Relaxed structures: ScNbC2

One point defect at a time was put into strained ScNbC2: C vacancy; Nb vacancy. The perfect cell has 28 atoms. Its lattice was held, and the atoms relaxed.

ScNbC2 (R-3m), under -0.5% of biaxial strain in the (0001) plane ({111} on the underlying cubic axes), relaxed in PBE:
{"group": "R-3m", "cell": {"a": 3.186, "c": 15.961}, "sites": [["C", "6c", 0, 0, 0.2455], ["Nb", "3b", 0, 0, 0.5], ["Sc", "3a", 0, 0, 0]]}

A neutral C vacancy in ScNbC2 (R-3m), under -0.5% of biaxial strain in the (0001) plane ({111} on the underlying cubic axes), 28-atom cell, relaxed in PBE:
{"group": "R3", "cell": {"a": 8.431, "c": 15.961}, "sites": [["C", "3a", 0, 0, 0.7546], ["C", "9b", 0.0423, 0.8065, 0.4213], ["C", "9b", 0.0502, 0.8094, 0.9122], ["C", "9b", 0.142, 0.4297, 0.7551], ["C", "9b", 0.1444, 0.4249, 0.2458], ["Nb", "3a", 0, 0, 0.4999], ["Nb", "9b", 0.0518, 0.797, 0.163], ["Nb", "9b", 0.1383, 0.4339, 0.5011], ["Sc", "3a", 0, 0, 0.002], ["Sc", "9b", 0.0465, 0.8101, 0.6659], ["Sc", "9b", 0.1373, 0.4228, 0.0016]]}

A neutral Nb vacancy in ScNbC2 (R-3m), under -0.5% of biaxial strain in the (0001) plane ({111} on the underlying cubic axes), 28-atom cell, relaxed in PBE:
{"group": "R-3", "cell": {"a": 8.431, "c": 15.961}, "sites": [["C", "6c", 0, 0, 0.2479], ["C", "18f", 0.0438, 0.807, 0.912], ["C", "18f", 0.0514, 0.7978, 0.4198], ["Nb", "18f", 0.0522, 0.81, 0.167], ["Sc", "3a", 0, 0, 0], ["Sc", "18f", 0.0507, 0.8144, 0.6637]]}
